Relaxed structures: CdSiSbCl

In CdSiSbCl, every Sb atom was replaced by N or As. Each began in the structure of CdSiSbCl, and the atoms and the lattice relaxed within its symmetry.

CdSiAsCl (P3m1), held on the lattice of CdSiSbCl, relaxed in rev-vdW-DF2 (VASP):
{"group": "P3m1", "cell": {"a": 4.24, "c": 14.69}, "sites": [["As", "1b", "1/3", "2/3", 0.9545], ["As", "1c", "2/3", "1/3", 0.354], ["Cd", "1c", "2/3", "1/3", 0.6914], ["Cd", "1c", "2/3", "1/3", 0.8781], ["Cl", "1b", "1/3", "2/3", 0.5998], ["Cl", "1c", "2/3", "1/3", 0.1251], ["Si", "1b", "1/3", "2/3", 0.1104], ["Si", "1b", "1/3", "2/3", 0.2867]]}
